Relaxed structures: InGaAlN3

A uniaxial stress strained InGaAlN3 along [010]. Positive strain is tensile. Indices refer to the conventional cell of the ordered crystal (Cc). The atoms and the rest of the lattice relaxed, so that the only stress is the imposed one.

InGaAlN3 (Cc), relaxed in PBE (Quantum ESPRESSO):
{"group": "Cc", "cell": {"a": 9.932, "b": 5.719, "c": 5.329, "beta": 90.08}, "sites": [["Al", "4a", 0.3296, 0.3385, 0.9925], ["Ga", "4a", 0.1716, 0.1652, 0.4921], ["In", "4a", 0.499, 0.1764, 0.4886], ["N", "4a", 0.1845, 0.1575, 0.8636], ["N", "4a", 0.3193, 0.3558, 0.351], ["N", "4a", 0.496, 0.1969, 0.9003]]}

InGaAlN3 (Cc), -0.8% uniaxial strain along [010], relaxed in PBE (Quantum ESPRESSO):
{"group": "Cc", "cell": {"a": 9.959, "b": 5.674, "c": 5.337, "beta": 90.08}, "sites": [["Al", "4a", 0.3296, 0.3382, 0.9927], ["Ga", "4a", 0.1716, 0.1656, 0.4924], ["In", "4a", 0.499, 0.1772, 0.4892], ["N", "4a", 0.1844, 0.1584, 0.8631], ["N", "4a", 0.3194, 0.3548, 0.3504], ["N", "4a", 0.496, 0.1978, 0.9001]]}

InGaAlN3 (Cc), +0.8% uniaxial strain along [010], relaxed in PBE (Quantum ESPRESSO):
{"group": "Cc", "cell": {"a": 9.907, "b": 5.765, "c": 5.32, "beta": 90.09}, "sites": [["Al", "4a", 0.1704, 0.1613, 0.5077], ["Ga", "4a", 0.3284, 0.3352, 0.0082], ["In", "4a", 0.001, 0.3244, 0.0121], ["N", "4a", 0.004, 0.304, 0.5995], ["N", "4a", 0.1807, 0.1434, 0.1485], ["N", "4a", 0.3154, 0.3434, 0.636]]}

InGaAlN3 (Cc), +1.6% uniaxial strain along [010], relaxed in PBE (Quantum ESPRESSO):
{"group": "Cc", "cell": {"a": 9.884, "b": 5.811, "c": 5.312, "beta": 90.09}, "sites": [["Al", "4a", 0.1704, 0.1611, 0.5079], ["Ga", "4a", 0.3284, 0.3355, 0.0085], ["In", "4a", 0.001, 0.3251, 0.0128], ["N", "4a", 0.004, 0.3049, 0.5993], ["N", "4a", 0.1808, 0.1425, 0.148], ["N", "4a", 0.3154, 0.3442, 0.6356]]}

InGaAlN3 (Cc), +1.6% uniaxial strain along [010], other dimensions held, relaxed in PBE (Quantum ESPRESSO):
{"group": "Cc", "cell": {"a": 9.932, "b": 5.811, "c": 5.329, "beta": 90.08}, "sites": [["Al", "4a", 0.1704, 0.1612, 0.5078], ["Ga", "4a", 0.3284, 0.3354, 0.0084], ["In", "4a", 0.001, 0.3248, 0.0126], ["N", "4a", 0.004, 0.3044, 0.5994], ["N", "4a", 0.1807, 0.143, 0.1481], ["N", "4a", 0.3154, 0.3437, 0.6357]]}
